Crystal record: PtIn2GeO6 (R3)

This crystal was modelled from NiIn2GeO6 (R3) by replacing Ni by Pt.

We optimised the atoms and lattice with plane-wave PBEsol in our DFT code, keeping the symmetry. For comparison we relaxed it with the hybrid HSE06 (our DFT code), the machine-learned potential PET-OMat-S and r2SCAN (our DFT code).

Computing times, on virtual CPUs of a shared AMD EPYC server
Method | k-points | One run
PBEsol (our DFT code) | 7×7×7 | 63 s on 1 CPU
r2SCAN (our DFT code) | 7×7×7 | 45 s on 1 CPU
r2SCAN-L (VASP) | 7×7×7 | not given
HSE06 (our DFT code) | 7×7×7 | 92 s on 6 CPUs
PET-OMat-S | n/a | under 1 s on 1 CPU
One run is the wall time to compute the 10-atom cell from scratch, at fixed geometry with those k-points, plus any analysis of its bands, orbitals and charges, which differs between methods.

data_PtIn2GeO6
_symmetry_space_group_name_H-M 'R3'
_symmetry_Int_Tables_number 146
_cell_length_a 5.389
_cell_length_b 5.389
_cell_length_c 14.155
_cell_angle_alpha 90
_cell_angle_beta 90
_cell_angle_gamma 120
loop_
_atom_site_label
_atom_site_fract_x
_atom_site_fract_y
_atom_site_fract_z
O1 0.0413 0.6495 0.264
O2 0.0402 0.3342 0.1056
Pt1 0 0 0.0044
Ge1 0 0 0.5048
In1 0 0 0.2156
In2 0 0 0.7174

In has 6 O at 2.12 to 2.31 Å; Ge has 6 O at 1.93 to 2.01 Å; Pt has 6 O at 2.15 to 2.23 Å.

Method | Formation energy (eV/atom) | Volume per atom (Å³) | Bulk modulus (GPa) | Highest TO phonon at Γ (cm⁻¹)
PBEsol | −1.151 | 11.87 | n/a | 536
HSE06 | −1.038 | 11.80 | n/a | n/a
PET-OMat-S | n/a | 12.37 | 156 | 558
r2SCAN | −1.254 | 11.87 | n/a | 589

It has no band gap in PBEsol. It has none in HSE06 either. Hartree-Fock in our DFT code has no result, as its electronic state failed the program's own checks. Hartree-Fock in the program VASP has no result, as it failed a test of convergence.

At 0 K, PBEsol finds it unstable, with imaginary vibration at the zone centre (down to 121i cm⁻¹).